Relaxed structures from a DFT study of Pt on Si's site in Si (Fd-3m)

They can include metastable forms, forms that only their symmetry keeps from distorting, and reference structures, such as a clean host or a free molecule. Many lattices were held, and may come from another functional.

A supercell with the defect (1 Pt and 63 Si atoms, charge +1, net moment 1 μB), relaxed in r2SCAN:
64
Lattice="0 0 10.8796 0 -10.8796 0 10.8796 0 0" pbc="T T T"
Pt 0.681 -10.199 0.678
Si 6.12 -10.2 0.679
Si 3.399 -7.481 0.694
Si 8.841 -7.481 0.664
Si 0.68 -4.76 0.679
Si 6.12 -4.76 0.679
Si 3.399 -2.039 0.664
Si 8.841 -2.038 0.694
Si 4.765 -8.841 2.037
Si 10.197 -8.837 2.042
Si 2.039 -6.115 2.037
Si 7.48 -6.12 2.046
Si 4.76 -3.4 2.046
Si 10.202 -3.405 2.037
Si 2.043 -0.683 2.042
Si 7.475 -0.679 2.037
Si 3.399 -10.184 3.397
Si 8.842 -10.215 3.397
Si 0.696 -7.481 3.397
Si 6.12 -7.48 3.399
Si 3.4 -4.76 3.399
Si 8.84 -4.76 3.399
Si 0.665 -2.038 3.397
Si 6.12 -2.04 3.399
Si 2.039 -8.841 4.764
Si 7.48 -8.833 4.758
Si 4.761 -6.119 4.759
Si 10.193 -6.12 4.758
Si 2.047 -3.4 4.758
Si 7.48 -3.401 4.759
Si 4.76 -0.687 4.759
Si 10.202 -0.679 4.764
Si 0.68 -10.2 6.119
Si 6.12 -10.2 6.119
Si 3.4 -7.48 6.119
Si 8.84 -7.48 6.119
Si 0.68 -4.76 6.119
Si 6.12 -4.76 6.119
Si 3.4 -2.04 6.119
Si 8.84 -2.04 6.119
Si 4.76 -8.833 7.479
Si 10.201 -8.841 7.474
Si 2.047 -6.12 7.479
Si 7.48 -6.119 7.478
Si 4.761 -3.401 7.478
Si 10.193 -3.4 7.479
Si 2.039 -0.679 7.474
Si 7.48 -0.687 7.479
Si 3.399 -10.215 8.84
Si 8.841 -10.184 8.84
Si 0.665 -7.481 8.84
Si 6.12 -7.48 8.839
Si 3.4 -4.76 8.839
Si 8.84 -4.76 8.839
Si 0.696 -2.039 8.84
Si 6.12 -2.04 8.839
Si 2.044 -8.837 10.195
Si 7.475 -8.841 10.2
Si 4.76 -6.12 10.191
Si 10.201 -6.115 10.2
Si 2.039 -3.405 10.2
Si 7.48 -3.4 10.191
Si 4.765 -0.679 10.2
Si 10.197 -0.683 10.196

A supercell with the defect (1 Pt and 215 Si atoms, charge +1, net moment 1 μB), relaxed in r2SCAN:
216
Lattice="0 0 16.3194 0 -16.3194 0 16.3194 0 0" pbc="T T T"
Pt 0.641 -15.6 0.719
Si 6.126 -15.643 0.676
Si 11.556 -15.638 0.682
Si 3.379 -12.942 0.698
Si 8.84 -12.919 0.68
Si 14.259 -12.899 0.685
Si 0.678 -10.196 0.682
Si 6.111 -10.21 0.685
Si 11.552 -10.191 0.681
Si 3.401 -7.482 0.678
Si 8.838 -7.478 0.683
Si 14.279 -7.48 0.68
Si 0.684 -4.766 0.676
Si 6.124 -4.764 0.674
Si 11.569 -4.751 0.685
Si 3.415 -2.055 0.657
Si 8.841 -2.041 0.679
Si 14.302 -2.019 0.698
Si 4.769 -14.282 2.037
Si 10.198 -14.277 2.043
Si 2.029 -11.559 2.043
Si 7.48 -11.56 2.041
Si 4.757 -8.841 2.04
Si 10.195 -8.835 2.042
Si 15.637 -8.838 2.043
Si 2.04 -6.124 2.039
Si 7.479 -6.119 2.039
Si 12.92 -6.12 2.041
Si 4.769 -3.409 2.04
Si 10.201 -3.397 2.04
Si 15.642 -3.409 2.037
Si 2.046 -0.686 1.979
Si 7.484 -0.68 2.039
Si 12.919 -0.67 2.043
Si 15.595 -14.235 2.084
Si 12.903 -11.543 2.052
Si 3.379 -15.621 3.377
Si 8.84 -15.639 3.4
Si 14.259 -15.635 3.421
Si 0.675 -12.899 3.421
Si 6.122 -12.918 3.402
Si 11.553 -12.915 3.404
Si 3.398 -10.201 3.401
Si 8.837 -10.197 3.401
Si 14.275 -10.193 3.404
Si 0.68 -7.48 3.4
Si 6.119 -7.479 3.398
Si 11.557 -7.477 3.401
Si 3.399 -4.759 3.393
Si 8.839 -4.759 3.398
Si 14.278 -4.762 3.402
Si 0.662 -2.019 3.377
Si 6.119 -2.039 3.393
Si 11.561 -2.038 3.401
Si 2.046 -3.388 4.746
Si 4.748 -0.686 4.746
Si 2.029 -14.277 4.76
Si 7.48 -14.279 4.759
Si 12.903 -14.268 4.776
Si 4.757 -11.561 4.759
Si 10.194 -11.556 4.764
Si 15.628 -11.543 4.776
Si 2.037 -8.841 4.76
Si 7.477 -8.838 4.761
Si 12.916 -8.834 4.764
Si 4.759 -6.119 4.759
Si 10.198 -6.117 4.761
Si 15.639 -6.12 4.759
Si 7.479 -3.399 4.759
Si 12.921 -3.397 4.759
Si 10.201 -0.677 4.76
Si 15.636 -0.67 4.76
Si 0.678 -15.638 6.123
Si 6.111 -15.634 6.11
Si 11.552 -15.638 6.128
Si 3.398 -12.919 6.119
Si 8.837 -12.919 6.123
Si 14.275 -12.915 6.127
Si 0.679 -10.191 6.128
Si 6.118 -10.2 6.119
Si 11.558 -10.198 6.122
Si 3.399 -7.481 6.117
Si 8.839 -7.479 6.12
Si 14.279 -7.477 6.123
Si 0.675 -4.752 6.11
Si 6.12 -4.76 6.117
Si 11.56 -4.758 6.12
Si 3.396 -2.036 6.117
Si 8.841 -2.039 6.117
Si 14.279 -2.038 6.119
Si 4.757 -14.279 7.478
Si 10.195 -14.277 7.485
Si 15.637 -14.277 7.482
Si 2.037 -11.559 7.479
Si 7.477 -11.559 7.481
Si 12.916 -11.555 7.486
Si 4.758 -8.84 7.48
Si 10.198 -8.838 7.482
Si 15.637 -8.835 7.485
Si 2.042 -6.117 7.474
Si 7.479 -6.119 7.479
Si 12.919 -6.117 7.481
Si 4.76 -3.4 7.476
Si 10.2 -3.398 7.48
Si 15.639 -3.397 7.478
Si 2.038 -0.678 7.48
Si 7.477 -0.682 7.474
Si 12.919 -0.677 7.479
Si 3.401 -15.641 8.838
Si 8.838 -15.636 8.841
Si 14.279 -15.639 8.839
Si 0.68 -12.919 8.839
Si 6.119 -12.922 8.84
Si 11.557 -12.919 8.843
Si 3.399 -10.203 8.839
Si 8.839 -10.2 8.841
Si 14.279 -10.197 8.843
Si 0.677 -7.478 8.841
Si 6.12 -7.481 8.838
Si 11.56 -7.479 8.841
Si 3.401 -4.762 8.835
Si 8.841 -4.76 8.838
Si 14.281 -4.759 8.84
Si 0.682 -2.042 8.838
Si 6.122 -2.041 8.835
Si 11.562 -2.039 8.839
Si 2.04 -14.28 10.196
Si 7.479 -14.28 10.2
Si 12.92 -14.279 10.199
Si 4.759 -11.561 10.2
Si 10.198 -11.559 10.203
Si 15.639 -11.56 10.199
Si 2.042 -8.845 10.203
Si 7.479 -8.84 10.2
Si 12.919 -8.838 10.203
Si 4.761 -6.122 10.198
Si 10.2 -6.119 10.2
Si 15.64 -6.119 10.2
Si 2.041 -3.403 10.195
Si 7.482 -3.401 10.198
Si 12.921 -3.399 10.2
Si 4.763 -0.681 10.195
Si 10.205 -0.682 10.203
Si 15.64 -0.68 10.196
Si 3.408 -2.048 11.549
Si 0.684 -15.643 11.554
Si 6.124 -15.646 11.555
Si 11.569 -15.634 11.568
Si 3.399 -12.926 11.56
Si 8.839 -12.922 11.561
Si 14.278 -12.918 11.558
Si 0.675 -10.209 11.568
Si 6.12 -10.203 11.56
Si 11.56 -10.2 11.562
Si 3.401 -7.484 11.558
Si 8.841 -7.481 11.56
Si 14.281 -7.479 11.561
Si 0.686 -4.764 11.555
Si 6.123 -4.763 11.556
Si 11.563 -4.76 11.56
Si 8.844 -2.041 11.558
Si 14.286 -2.039 11.56
Si 4.769 -14.28 12.911
Si 10.201 -14.279 12.923
Si 15.642 -14.282 12.91
Si 2.046 -11.574 12.932
Si 7.479 -11.561 12.921
Si 12.921 -11.561 12.923
Si 4.76 -8.844 12.919
Si 10.2 -8.84 12.921
Si 15.639 -8.841 12.923
Si 2.041 -6.125 12.916
Si 7.482 -6.122 12.919
Si 12.921 -6.119 12.921
Si 4.763 -3.403 12.916
Si 10.204 -3.4 12.919
Si 15.64 -3.409 12.911
Si 2.047 -0.687 12.903
Si 7.485 -0.681 12.917
Si 12.934 -0.686 12.932
Si 3.415 -15.662 14.264
Si 8.841 -15.641 14.278
Si 14.302 -15.621 14.301
Si 0.662 -12.942 14.301
Si 6.119 -12.926 14.28
Si 11.561 -12.919 14.281
Si 3.396 -10.203 14.283
Si 8.841 -10.203 14.281
Si 14.279 -10.201 14.281
Si 0.682 -7.482 14.278
Si 6.122 -7.484 14.278
Si 11.562 -7.481 14.281
Si 3.408 -4.771 14.271
Si 8.844 -4.762 14.278
Si 14.286 -4.759 14.28
Si 0.703 -2.055 14.265
Si 6.131 -2.048 14.271
Si 11.563 -2.036 14.283
Si 2.046 -14.34 15.634
Si 7.484 -14.28 15.639
Si 12.919 -14.276 15.65
Si 4.748 -11.574 15.633
Si 10.201 -11.559 15.643
Si 15.636 -11.559 15.65
Si 2.038 -8.839 15.641
Si 7.477 -8.845 15.638
Si 12.919 -8.841 15.643
Si 4.763 -6.125 15.638
Si 10.205 -6.117 15.638
Si 15.64 -6.124 15.639
Si 2.047 -3.417 15.632
Si 7.485 -3.403 15.638
Si 12.934 -3.388 15.633
Si 4.777 -0.687 15.632
Si 10.199 -0.678 15.641
Si 15.7 -0.686 15.634

A supercell with the defect (1 Pt and 63 Si atoms, charge +1, net moment 1 μB), relaxed in HSE06 with r2SCAN's correction to the forces for the k-mesh:
64
Lattice="0 0 10.8634 0 -10.8634 0 10.8634 0 0" pbc="T T T"
Pt 0.674 -10.179 0.684
Si 6.112 -10.185 0.678
Si 3.393 -7.474 0.697
Si 8.825 -7.467 0.663
Si 0.68 -4.754 0.678
Si 6.111 -4.753 0.677
Si 3.398 -2.04 0.658
Si 8.832 -2.034 0.697
Si 4.758 -8.827 2.037
Si 2.034 -6.104 2.038
Si 7.465 -6.107 2.047
Si 4.752 -3.394 2.045
Si 10.184 -3.4 2.037
Si 2.044 -0.686 2.037
Si 7.462 -0.676 2.038
Si 10.169 -8.811 2.053
Si 3.392 -10.167 3.39
Si 8.825 -10.201 3.397
Si 0.695 -7.467 3.397
Si 6.11 -7.469 3.395
Si 3.396 -4.754 3.393
Si 8.826 -4.752 3.395
Si 0.661 -2.034 3.39
Si 6.112 -2.038 3.393
Si 2.034 -8.826 4.76
Si 7.465 -8.817 4.756
Si 4.751 -6.108 4.756
Si 10.175 -6.108 4.756
Si 2.043 -3.392 4.751
Si 7.466 -3.393 4.756
Si 4.75 -0.685 4.751
Si 10.184 -0.676 4.76
Si 0.68 -10.185 6.109
Si 6.111 -10.187 6.111
Si 3.396 -7.47 6.11
Si 8.826 -7.469 6.111
Si 0.681 -4.753 6.111
Si 6.112 -4.754 6.11
Si 3.397 -2.039 6.108
Si 8.828 -2.038 6.11
Si 4.752 -8.818 7.47
Si 10.184 -8.827 7.464
Si 2.043 -6.112 7.472
Si 7.466 -6.108 7.47
Si 4.753 -3.395 7.469
Si 10.176 -3.394 7.47
Si 2.036 -0.678 7.462
Si 7.47 -0.685 7.472
Si 3.398 -10.205 8.824
Si 8.831 -10.167 8.829
Si 0.661 -7.474 8.829
Si 6.112 -7.47 8.825
Si 3.397 -4.756 8.824
Si 8.828 -4.754 8.825
Si 0.7 -2.04 8.824
Si 6.114 -2.039 8.824
Si 2.044 -8.826 10.178
Si 7.462 -8.826 10.188
Si 4.75 -6.112 10.179
Si 10.184 -6.104 10.188
Si 2.036 -3.402 10.186
Si 7.47 -3.392 10.179
Si 4.76 -0.678 10.186
Si 10.184 -0.685 10.178

A supercell with the defect (1 Pt and 63 Si atoms, charge +1, net moment 1 μB), relaxed in PBEsol with r2SCAN's correction to the forces for the k-mesh:
64
Lattice="0 0 10.8716 0 -10.8716 0 10.8716 0 0" pbc="T T T"
Pt 0.689 -10.199 0.673
Si 6.115 -10.193 0.679
Si 3.399 -7.473 0.693
Si 8.841 -7.483 0.662
Si 0.68 -4.757 0.679
Si 6.117 -4.758 0.681
Si 3.392 -2.033 0.669
Si 8.832 -2.04 0.694
Si 4.76 -8.834 2.038
Si 10.204 -8.847 2.025
Si 2.036 -6.109 2.038
Si 7.478 -6.119 2.045
Si 4.754 -3.395 2.047
Si 10.193 -3.401 2.038
Si 2.034 -0.674 2.047
Si 7.467 -0.678 2.038
Si 3.399 -10.178 3.399
Si 8.841 -10.21 3.389
Si 0.697 -7.483 3.389
Si 6.118 -7.476 3.395
Si 3.398 -4.757 3.398
Si 8.835 -4.759 3.396
Si 0.666 -2.04 3.398
Si 6.115 -2.04 3.398
Si 2.036 -8.834 4.763
Si 7.478 -8.827 4.753
Si 4.758 -6.115 4.757
Si 10.186 -6.119 4.753
Si 2.045 -3.397 4.76
Si 7.474 -3.399 4.757
Si 4.756 -0.686 4.761
Si 10.193 -0.678 4.763
Si 0.68 -10.193 6.115
Si 6.117 -10.19 6.113
Si 3.398 -7.474 6.115
Si 8.835 -7.476 6.113
Si 0.678 -4.758 6.113
Si 6.115 -4.757 6.115
Si 3.396 -2.037 6.119
Si 8.833 -2.04 6.115
Si 4.754 -8.825 7.476
Si 10.193 -8.834 7.471
Si 2.045 -6.111 7.475
Si 7.474 -6.115 7.473
Si 4.755 -3.397 7.475
Si 10.184 -3.395 7.477
Si 2.033 -0.675 7.475
Si 7.47 -0.686 7.475
Si 3.392 -10.203 8.839
Si 8.832 -10.178 8.832
Si 0.666 -7.473 8.832
Si 6.115 -7.474 8.832
Si 3.396 -4.753 8.835
Si 8.833 -4.756 8.832
Si 0.69 -2.032 8.84
Si 6.112 -2.037 8.835
Si 2.034 -8.824 10.197
Si 7.467 -8.834 10.194
Si 4.756 -6.111 10.185
Si 10.193 -6.109 10.194
Si 2.033 -3.397 10.197
Si 7.471 -3.397 10.185
Si 4.756 -0.675 10.197
Si 10.183 -0.673 10.199
